Relaxed structures: NiTi

In NiTi, every Ti atom was replaced by Be, Mn, Zn or Zr. Each began in the structure of NiTi, and the atoms and the lattice relaxed within its symmetry.

NiZr (Pm-3m), unstable to distortion according to a learned potential, relaxed in PBEsol (Quantum ESPRESSO):
{"group": "Pm-3m", "cell": {"a": 3.165}, "sites": [["Ni", "1a", 0, 0, 0], ["Zr", "1b", 0.5, 0.5, 0.5]]}

NiZr (Pm-3m), unstable to distortion according to a learned potential, relaxed in r2SCAN (VASP):
{"group": "Pm-3m", "cell": {"a": 3.192}, "sites": [["Ni", "1a", 0, 0, 0], ["Zr", "1b", 0.5, 0.5, 0.5]]}

NiMn (Pm-3m), held on the lattice of NiTi, spin-polarized, relaxed in PBEsol (Quantum ESPRESSO):
{"group": "Pm-3m", "cell": {"a": 2.97}, "sites": [["Mn", "1b", 0.5, 0.5, 0.5], ["Ni", "1a", 0, 0, 0]]}

NiMn (Pm-3m), held on the lattice of NiTi, spin-polarized, relaxed in PBE (VASP):
{"group": "Pm-3m", "cell": {"a": 3.009}, "sites": [["Mn", "1b", 0.5, 0.5, 0.5], ["Ni", "1a", 0, 0, 0]]}

NiMn (Pm-3m), held on the lattice of NiTi, spin-polarized, relaxed in r2SCAN (VASP):
{"group": "Pm-3m", "cell": {"a": 2.988}, "sites": [["Mn", "1b", 0.5, 0.5, 0.5], ["Ni", "1a", 0, 0, 0]]}
